LaRhSiN (P4/nmm)

The starting structure is a calculated one from the Alexandria database (agm005209377).

Method
The geometry is from r2SCAN (our DFT code, 500 eV cutoff) under symmetry constraints. Single-point runs followed with the hybrid HSE06 (our DFT code). Values from PBEsol (our DFT code) and the machine-learned potential SevenNet-l3i5 follow a separate relaxation.

Computing times, on virtual CPUs of a shared AMD EPYC server
Method | k-points | One run
r2SCAN (our DFT code) | 10×10×5 | 44 s on 1 CPU
r2SCAN (VASP) | 10×10×5 | not given
PBEsol (our DFT code) | 10×10×5 | 24 s on 1 CPU
rMGGAC (VASP) | 10×10×5 | not given
r2SCAN+SOC (our DFT code) | 10×10×5 | 1.9 min on 2 CPUs
HSE06 (our DFT code) | 10×10×5 | 1.7 min on 8 CPUs
SevenNet-l3i5 | n/a | under 1 s on 1 CPU
PBEsol+DMFT (w2dynamics) | 10×10×4 | not given
One run is the wall time to compute the 8-atom cell from scratch, at fixed geometry with those k-points, plus any analysis of its bands, orbitals and charges, which differs between methods. DMFT's k-points and times are for primitive cells, which can have fewer atoms, and one run covers its bands and all the iterations of its loop.

HSE06 tends to make a metal's bands too wide and its moments too large, so a GGA is often nearer to measurement. The density of states is a broadened average over interpolated bands, and can be 20% or more from the value at the Fermi level itself.

Structure
Tetragonal, P4/nmm (No. 129, origin choice 1), with a = 3.992 Å, c = 8.248 Å
N 2c (0, 1/2, 0.365)
Si 2c (0, 1/2, 0.152)
Rh 2a (0, 0, 0)
La 2c (1/2, 0, 0.340)

Stability
At 0 K, PBEsol finds no imaginary vibration at the zone centre.

Properties
Property | r2SCAN | HSE06 | PBEsol | SevenNet-l3i5
Formation energy (eV/atom) | −1.410 | n/a | −1.333 | −1.217
Volume per atom (Å³) | 16.43 | n/a | 16.09 | 16.87
Bulk modulus (GPa) | n/a | n/a | 160 | 146
Density of states at E_F (states/eV per atom) | 0.33 | 0.26 | 0.38 | n/a
Shear modulus (GPa) | n/a | n/a | 76 | 41
Debye temperature from elasticity (K) | n/a | n/a | 424 | 316
Highest phonon at Γ (cm⁻¹) | n/a | n/a | 777 | 661

It has no band gap in r2SCAN. It has none in HSE06 either. Dynamical mean-field theory (PBEsol+DMFT in w2dynamics; U = 4.5 eV and J = 0.67 eV on Rh d; a static U of 6 eV on N p; no 4f states) describes the paramagnet at 600 K. Such results depend on U and J, and some true Mott insulators stay metals. The paramagnet is a Fermi liquid. It has a mass enhancement of 1.0 and no large unscreened d moment.